Trigonal Hg3Zn3OTe5 from first principles

Hg3Zn3OTe5 was modelled from Hg3Zn3STe5 (P3m1; itself made from ZnTe by substitution) by replacing S by O.

The geometry is from r2SCAN (VASP, 520 eV cutoff) under symmetry constraints. Values from PBEsol (VASP) and the machine-learned potential MACE-MPA-0+D3(BJ) follow a separate relaxation.

Computing times, on virtual CPUs of a shared server
Method | k-points | One run
r2SCAN (VASP) | 7×7×1 | 3.3 min on 6 CPUs
PBEsol (VASP) | 7×7×1 | 3.2 min on 1 CPU
rSCAN (VASP) | 7×7×1 | 27 min on 2 CPUs
MACE-MPA-0+D3(BJ) | n/a | under 1 s on 1 CPU
One run is the wall time to compute the 12-atom cell from scratch, at fixed geometry with those k-points, plus any analysis of its bands, orbitals and charges, which differs between methods.

A machine-learned potential finds that this structure, once disturbed, distorts and gains at least 139 meV per atom.

{"space_group": "P3m1 (No. 156)", "abc_angstrom": [4.347, 4.347, 21.333], "angles": [90, 90, 120], "sites": [["O", "1b", 0.3333, 0.6667, 0.2975], ["Zn", "1a", 0, 0, 0.0127], ["Zn", "1a", 0, 0, 0.3102], ["Zn", "1a", 0, 0, 0.6606], ["Te", "1a", 0, 0, 0.1364], ["Te", "1a", 0, 0, 0.4318], ["Te", "1b", 0.3333, 0.6667, 0.6197], ["Te", "1a", 0, 0, 0.7841], ["Te", "1b", 0.3333, 0.6667, 0.9724], ["Hg", "1b", 0.3333, 0.6667, 0.1946], ["Hg", "1b", 0.3333, 0.6667, 0.4884], ["Hg", "1b", 0.3333, 0.6667, 0.8416]]}

Property | Method and value
Formation energy (eV/atom) | r2SCAN gives −0.262, PBEsol gives −0.178, MACE-MPA-0+D3(BJ) gives −0.176
Volume per atom (Å³) | r2SCAN gives 29.09, PBEsol gives 28.43, MACE-MPA-0+D3(BJ) gives 29.26

It has no band gap in r2SCAN.

At 0 K, MACE-MPA-0+D3(BJ) finds it unstable, with imaginary vibration at the zone centre (down to 228i cm⁻¹).